Monoclinic Sb2Sc2Se3Te3 from first principles

This crystal was derived from Sb2As2Se3Te3 (Pm; itself made from Sb2Se3 by substitution) by replacing As by Sc.

The geometry is from PBE+D3(BJ) (VASP, 450 eV cutoff) under symmetry constraints.

Computing times, on virtual CPUs of a shared server
Method | k-points | One run
PBE+D3(BJ) (VASP) | 3×9×3 | 4.9 min on 8 CPUs
One run is the wall time to compute the 20-atom cell from scratch, at fixed geometry with those k-points, plus any analysis of its bands, orbitals and charges, which differs between methods.

An atom moved by 1.0 Å as the cell relaxed, so its bonds may not be those that it was built with. A machine-learned potential finds that this structure, once disturbed, distorts and gains at least 7 meV per atom. Spin-orbit coupling is left out of the properties listed below, though the crystal holds Te.

The crystal is monoclinic (Pm). Its primitive cell in POSCAR format:
Sb2Sc2Se3Te3
1.0
11.351 0 0.0304
0 3.9206 0
-0.1326 0 11.3946
Sc Se Sb Te
4 6 4 6
Direct
0.0355 0 0.1789
0.484 0.5 0.3097
0.5055 0 0.7041
0.1887 0.5 0.4857
0.1312 0 0.9563
0.3737 0 0.4631
0.6659 0 0.289
0.0682 0 0.5984
0.5519 0.5 0.8815
0.4413 0 0.1304
0.9765 0.5 0.809
0.3078 0.5 0.9694
0.662 0 0.05
0.8225 0 0.5094
0.8882 0.5 0.0506
0.6149 0.5 0.5407
0.219 0.5 0.2311
0.7896 0 0.7702
0.3159 0.5 0.7141
0.9577 0.5 0.3585

Band gap (eV): PBE+D3(BJ) gives 0.20
Formation energy (eV/atom): PBE+D3(BJ) gives −0.732
Volume per atom (Å³): PBE+D3(BJ) gives 25.36